Relaxed structures: HfSnSe2Te2

Films of HfSnSe2Te2 with (100) faces were cut to different thicknesses. Each has the bulk's composition, and bare surfaces. Indices refer to the conventional cell of the ordered crystal (C2/m). The in-plane lattice was held at the bulk's, and all atoms relaxed.

HfSnSe2Te2 (C2/m), relaxed in r2SCAN-L (VASP) (doubtful: it relaxed to a cell whose proportions differ from the given one's by over 8%):
{"group": "C2/m", "cell": {"a": 15.397, "b": 3.841, "c": 7.042, "beta": 115.11}, "sites": [["Hf", "2d", 0, 0.5, 0.5], ["Se", "4i", 0.1067, 0, 0.7589], ["Sn", "2a", 0, 0, 0], ["Te", "4i", 0.1311, 0.5, 0.2949]]}

HfSnSe2Te2 (C2/m), relaxed in WC (SIESTA):
{"group": "C2/m", "cell": {"a": 14.318, "b": 3.847, "c": 7.147, "beta": 119.33}, "sites": [["Hf", "2d", 0, 0.5, 0.5], ["Se", "4i", 0.1183, 0, 0.7735], ["Sn", "2a", 0, 0, 0], ["Te", "4i", 0.1487, 0.5, 0.329]]}

The (100) surface of HfSnSe2Te2 (C2/m), 6.2 Å film, relaxed in PBEsol (VASP):
6
Lattice="7.1143 0 0 0 3.8052 0 0 0 16.7239" pbc="T T F"
Te 2.288 0 6.552
Se 5.965 1.903 6.887
Hf 7.106 0 8.362
Sn 3.549 1.903 8.362
Se 1.134 1.903 9.837
Te 4.81 0 10.172

The (100) surface of HfSnSe2Te2 (C2/m), 6.2 Å film, relaxed in WC (SIESTA):
6
Lattice="7.1469 0 0 0 3.8475 0 0 0 16.7239" pbc="T T F"
Te 2.291 0 6.539
Se 6.009 1.924 6.874
Hf 7.139 0 8.362
Sn 3.566 1.924 8.362
Se 1.122 1.924 9.85
Te 4.84 0 10.185

The (100) surface of HfSnSe2Te2 (C2/m), 12.4 Å film, relaxed in PBEsol (VASP):
12
Lattice="7.1143 0 0 0 3.8052 0 0 0 22.9227" pbc="T T F"
Te 2.286 0 6.46
Se 6.037 1.903 6.853
Sn 3.585 1.903 8.248
Hf 0.06 0 8.335
Se 1.197 1.903 9.791
Te 4.85 0 10.12
Te 5.798 1.903 12.803
Se 2.337 0 13.132
Hf 3.473 1.903 14.588
Sn 7.063 0 14.675
Se 4.611 0 16.07
Te 1.247 1.903 16.462

The (100) surface of HfSnSe2Te2 (C2/m), 12.4 Å film, relaxed in r2SCAN-L (VASP):
12
Lattice="7.04 0 0 0 3.8406 0 0 0 22.9227" pbc="T T F"
Te 2.253 0 6.167
Se 5.904 1.92 6.52
Hf 7.019 0 8.038
Sn 3.511 1.92 7.961
Se 1.112 1.92 9.5
Te 4.683 0 9.815
Te 5.854 1.92 13.108
Se 2.385 0 13.422
Hf 3.518 1.92 14.885
Sn 7.026 0 14.961
Se 4.633 0 16.402
Te 1.244 1.92 16.756

The (100) surface of HfSnSe2Te2 (C2/m), 12.4 Å film, relaxed in WC (SIESTA):
12
Lattice="7.1469 0 0 0 3.8475 0 0 0 22.9227" pbc="T T F"
Te 2.281 0 6.455
Se 6.055 1.924 6.862
Hf 0.052 0 8.333
Sn 3.559 1.924 8.268
Se 1.164 1.924 9.821
Te 4.872 0 10.131
Te 5.825 1.924 12.792
Se 2.386 0 13.102
Hf 3.498 1.924 14.59
Sn 7.137 0 14.654
Se 4.642 0 16.061
Te 1.269 1.924 16.467

The (100) surface of HfSnSe2Te2 (C2/m), 18.6 Å film, relaxed in PBEsol (VASP):
18
Lattice="7.1143 0 0 0 3.8052 0 0 0 29.1216" pbc="T T F"
Te 2.377 0 6.589
Se 6.047 1.903 7.033
Hf 0.151 0 8.398
Sn 3.527 1.903 8.431
Se 1.205 1.903 9.951
Te 4.974 0 10.274
Te 5.796 1.903 12.682
Se 2.419 0 13.098
Sn 7.099 0 14.561
Hf 3.542 1.903 14.561
Se 4.664 0 16.023
Te 1.287 1.903 16.439
Te 2.109 0 18.847
Se 5.878 1.903 19.171
Hf 6.932 0 20.724
Sn 3.556 1.903 20.691
Se 1.036 1.903 22.089
Te 4.706 0 22.533

The (100) surface of HfSnSe2Te2 (C2/m), 18.6 Å film, relaxed in WC (SIESTA):
18
Lattice="7.1469 0 0 0 3.8475 0 0 0 29.1216" pbc="T T F"
Te 2.344 0 6.535
Se 6.075 1.924 6.976
Hf 0.124 0 8.375
Sn 3.535 1.924 8.373
Se 1.186 1.924 9.922
Te 4.963 0 10.228
Te 5.824 1.924 12.693
Se 2.442 0 13.086
Sn 7.131 0 14.561
Hf 3.558 1.924 14.561
Se 4.674 0 16.036
Te 1.291 1.924 16.429
Te 2.153 0 18.893
Se 5.929 1.924 19.199
Hf 6.992 0 20.746
Sn 3.581 1.924 20.749
Se 1.04 1.924 22.145
Te 4.771 0 22.587
